Trigonal BaMnOsO6 from first principles

This crystal was built from BaMnOsO6 (P1) by rearranging the Mn and Os atoms into a pattern of space group P-31m.

How was it computed?
VASP relaxed the cell in PBEsol, with PBE PAW potentials (O, Mn_pv, Ba_sv_GW, Os), a 520 eV cutoff, Gaussian smearing of 0.1 eV. A copy was also relaxed with the machine-learned potential PET-OMat-S.

Computing times, on virtual CPUs of a shared Intel Xeon server
Method | k-points | One run
PBEsol (VASP) | 7×7×3 | not given
TASK (VASP) | 7×7×3 | not given
PET-OMat-S | n/a | under 1 s on 1 CPU
PBEsol+DMFT (w2dynamics) | 8×8×4 | 12 min on 8 CPUs
One run is the wall time to compute the 18-atom cell from scratch, at fixed geometry with those k-points, plus any analysis of its bands, orbitals and charges, which differs between methods. DMFT's k-points and times are for primitive cells, which can have fewer atoms, and one run covers its bands and all the iterations of its loop.

PBEsol often misses the gap of magnetic compounds like this one. The formation energy's elemental references include antiferromagnetic fcc Mn. Bulk BaMnOsO6 (P-31m order) was computed with parallel spins. At its relaxed geometry under PBEsol, one antiparallel start ends about 30 meV per magnetic atom higher, and no other order was tried.

Where are the atoms?
data_BaMnOsO6
_symmetry_space_group_name_H-M 'P-31m'
_symmetry_Int_Tables_number 162
_cell_length_a 5.147
_cell_length_b 5.147
_cell_length_c 11.084
_cell_angle_alpha 90
_cell_angle_beta 90
_cell_angle_gamma 120
loop_
_atom_site_label
_atom_site_fract_x
_atom_site_fract_y
_atom_site_fract_z
O1 0 0.5873 0.0954
O2 0 0.3772 0.4047
Mn1 0.3333 0.6667 0
Os1 0.3333 0.6667 0.5
Ba1 0 0 0.225

What does the calculation predict?
Property | PBEsol | PET-OMat-S
Formation energy (eV/atom) | −1.727 | n/a
Spin moment per atom (μB) | 0.24 | n/a
Volume per atom (Å³) | 14.13 | 15.34
Bulk modulus (GPa) | n/a | 60

It has no band gap in PBEsol, and the states at the Fermi level are mainly Os d, O p and Mn d. Dynamical mean-field theory (PBEsol+DMFT in w2dynamics; U = 6.8 eV and J = 0.76 eV on Mn d; a static U of 8 eV on O p) describes the paramagnet at 600 K. Such results depend on U and J, and some true Mott insulators stay metals. The paramagnet is a metal whose carriers scatter off the localised d electrons of Mn, so no mass enhancement is given. It has unscreened d moments of up to 2.8 μB.

What is known of its stability?
At 0 K, PET-OMat-S finds a vibration that is very soft or unstable. In PBEsol another ordering, of space group P-31c, lies 64 meV/atom lower.